Relaxed structures: Ba2NiCu

One point defect at a time was put into Ba2NiCu: Cu-on-Ni antisite; Cu vacancy; Ba vacancy (site 2 of 2). The perfect cell has 28 atoms. Its lattice was held, and the atoms relaxed.

Ba2NiCu (R3m), relaxed in PBEsol:
{"group": "R3m", "cell": {"a": 4.276, "c": 24.452}, "sites": [["Ba", "3a", 0, 0, 0.0004], ["Ba", "3a", 0, 0, 0.1644], ["Cu", "3a", 0, 0, 0.7491], ["Ni", "3a", 0, 0, 0.4155]]}

A neutral Cu-on-Ni antisite in Ba2NiCu (R3m), 28-atom cell, relaxed in r2SCAN:
{"group": "R3", "cell": {"a": 11.499, "c": 25.303}, "sites": [["Ba", "3a", 0, 0, 0.2876], ["Ba", "3a", 0, 0, 0.4494], ["Ba", "9b", 0.0463, 0.2372, 0.1154], ["Ba", "9b", 0.0468, 0.2379, 0.9537], ["Ba", "9b", 0.1388, 0.715, 0.449], ["Ba", "9b", 0.139, 0.7152, 0.2872], ["Cu", "3a", 0, 0, 0.0345], ["Cu", "3a", 0, 0, 0.7013], ["Cu", "9b", 0.0485, 0.2417, 0.7015], ["Cu", "9b", 0.145, 0.7163, 0.035], ["Ni", "9b", 0.0491, 0.2386, 0.368], ["Ni", "9b", 0.1422, 0.7134, 0.7009]]}

A neutral Cu-on-Ni antisite in Ba2NiCu (R3m), 28-atom cell, relaxed in PBEsol:
{"group": "R3", "cell": {"a": 11.312, "c": 24.452}, "sites": [["Ba", "3a", 0, 0, 0.5491], ["Ba", "3a", 0, 0, 0.7141], ["Ba", "9b", 0.0482, 0.8054, 0.216], ["Ba", "9b", 0.0487, 0.8057, 0.3811], ["Ba", "9b", 0.1423, 0.429, 0.7144], ["Ba", "9b", 0.1424, 0.4293, 0.5497], ["Cu", "3a", 0, 0, 0.2987], ["Cu", "3a", 0, 0, 0.9654], ["Cu", "9b", 0.0499, 0.8118, 0.6318], ["Cu", "9b", 0.1408, 0.4258, 0.9652], ["Ni", "9b", 0.0466, 0.8088, 0.9657], ["Ni", "9b", 0.1441, 0.428, 0.2987]]}

A neutral Cu vacancy in Ba2NiCu (R3m), 28-atom cell, relaxed in r2SCAN:
{"group": "R3", "cell": {"a": 11.499, "c": 25.303}, "sites": [["Ba", "3a", 0, 0, 0.1432], ["Ba", "3a", 0, 0, 0.3067], ["Ba", "9b", 0.0459, 0.2323, 0.9683], ["Ba", "9b", 0.0462, 0.2325, 0.8153], ["Ba", "9b", 0.145, 0.7178, 0.1431], ["Ba", "9b", 0.1451, 0.7167, 0.3076], ["Cu", "9b", 0.0432, 0.2314, 0.5586], ["Cu", "9b", 0.1471, 0.7108, 0.892], ["Ni", "3a", 0, 0, 0.5582], ["Ni", "9b", 0.0473, 0.239, 0.225], ["Ni", "9b", 0.1167, 0.72, 0.5585]]}

A neutral Cu vacancy in Ba2NiCu (R3m), 28-atom cell, relaxed in PBEsol:
{"group": "R3", "cell": {"a": 11.312, "c": 24.452}, "sites": [["Ba", "3a", 0, 0, 0.6917], ["Ba", "3a", 0, 0, 0.858], ["Ba", "9b", 0.0496, 0.8112, 0.358], ["Ba", "9b", 0.0503, 0.8109, 0.5247], ["Ba", "9b", 0.1472, 0.4346, 0.8531], ["Ba", "9b", 0.1473, 0.435, 0.6967], ["Cu", "9b", 0.0448, 0.8137, 0.7747], ["Cu", "9b", 0.1444, 0.4341, 0.1081], ["Ni", "3a", 0, 0, 0.4418], ["Ni", "9b", 0.0518, 0.7882, 0.1082], ["Ni", "9b", 0.1414, 0.4277, 0.4416]]}

A neutral Ba vacancy (site 2 of 2) in Ba2NiCu (R3m), 28-atom cell, relaxed in r2SCAN:
{"group": "R3", "cell": {"a": 11.499, "c": 25.303}, "sites": [["Ba", "3a", 0, 0, 0.859], ["Ba", "9b", 0.0494, 0.2378, 0.527], ["Ba", "9b", 0.0532, 0.2465, 0.6864], ["Ba", "9b", 0.1413, 0.7217, 0.0196], ["Ba", "9b", 0.1432, 0.7162, 0.86], ["Cu", "3a", 0, 0, 0.6092], ["Cu", "9b", 0.0507, 0.2383, 0.2733], ["Cu", "9b", 0.1485, 0.7122, 0.6054], ["Ni", "3a", 0, 0, 0.2733], ["Ni", "9b", 0.0485, 0.2436, 0.9346], ["Ni", "9b", 0.1391, 0.7104, 0.2742]]}

A neutral Ba vacancy (site 2 of 2) in Ba2NiCu (R3m), 28-atom cell, relaxed in PBEsol:
{"group": "R3", "cell": {"a": 11.312, "c": 24.452}, "sites": [["Ba", "3a", 0, 0, 0.1429], ["Ba", "9b", 0.0496, 0.8101, 0.8081], ["Ba", "9b", 0.0549, 0.8083, 0.6457], ["Ba", "9b", 0.1397, 0.4208, 0.9789], ["Ba", "9b", 0.1453, 0.4289, 0.1409], ["Cu", "3a", 0, 0, 0.3906], ["Cu", "9b", 0.0453, 0.8162, 0.0609], ["Cu", "9b", 0.1463, 0.4279, 0.3934], ["Ni", "3a", 0, 0, 0.7265], ["Ni", "9b", 0.0422, 0.8045, 0.3923], ["Ni", "9b", 0.1377, 0.4226, 0.7321]]}
